Relaxed structures: YPtSb

In YPtSb, every Y atom was replaced by Sc or La. Each began in the structure of YPtSb, and the atoms and the lattice relaxed within its symmetry.

YPtSb (F-43m), relaxed in PBEsol (VASP):
{"group": "F-43m", "cell": {"a": 6.529}, "sites": [["Pt", "4c", 0.25, 0.25, 0.25], ["Sb", "4a", 0, 0, 0], ["Y", "4b", 0, 0, 0.5]]}

YPtSb (F-43m), relaxed in LDA (Quantum ESPRESSO):
{"group": "F-43m", "cell": {"a": 6.476}, "sites": [["Pt", "4c", 0.25, 0.25, 0.25], ["Sb", "4a", 0, 0, 0], ["Y", "4b", 0, 0, 0.5]]}

YPtSb (F-43m), relaxed in optB88-vdW (CP2K):
{"group": "F-43m", "cell": {"a": 6.646}, "sites": [["Pt", "4c", 0.25, 0.25, 0.25], ["Sb", "4a", 0, 0, 0], ["Y", "4b", 0, 0, 0.5]]}

ScPtSb (F-43m), relaxed in PBEsol (VASP):
{"group": "F-43m", "cell": {"a": 6.313}, "sites": [["Pt", "4c", 0.25, 0.25, 0.25], ["Sb", "4a", 0, 0, 0], ["Sc", "4b", 0, 0, 0.5]]}

ScPtSb (F-43m), relaxed in optB88-vdW (CP2K):
{"group": "F-43m", "cell": {"a": 6.416}, "sites": [["Pt", "4c", 0.25, 0.25, 0.25], ["Sb", "4a", 0, 0, 0], ["Sc", "4b", 0, 0, 0.5]]}

LaPtSb (F-43m), relaxed in LDA (Quantum ESPRESSO):
{"group": "F-43m", "cell": {"a": 6.715}, "sites": [["La", "4b", 0, 0, 0.5], ["Pt", "4c", 0.25, 0.25, 0.25], ["Sb", "4a", 0, 0, 0]]}

LaPtSb (F-43m), relaxed in optB88-vdW (CP2K):
{"group": "F-43m", "cell": {"a": 6.913}, "sites": [["La", "4b", 0, 0, 0.5], ["Pt", "4c", 0.25, 0.25, 0.25], ["Sb", "4a", 0, 0, 0]]}

ScPtSb (F-43m), held on the lattice of YPtSb, relaxed in PBEsol (VASP):
{"group": "F-43m", "cell": {"a": 6.529}, "sites": [["Pt", "4c", 0.25, 0.25, 0.25], ["Sb", "4a", 0, 0, 0], ["Sc", "4b", 0, 0, 0.5]]}

ScPtSb (F-43m), held on the lattice of YPtSb, relaxed in r2SCAN (VASP):
{"group": "F-43m", "cell": {"a": 6.585}, "sites": [["Pt", "4c", 0.25, 0.25, 0.25], ["Sb", "4a", 0, 0, 0], ["Sc", "4b", 0, 0, 0.5]]}

ScPtSb (F-43m), held on the lattice of YPtSb, relaxed in optB88-vdW (CP2K):
{"group": "F-43m", "cell": {"a": 6.647}, "sites": [["Pt", "4c", 0.25, 0.25, 0.25], ["Sb", "4a", 0, 0, 0], ["Sc", "4b", 0, 0, 0.5]]}
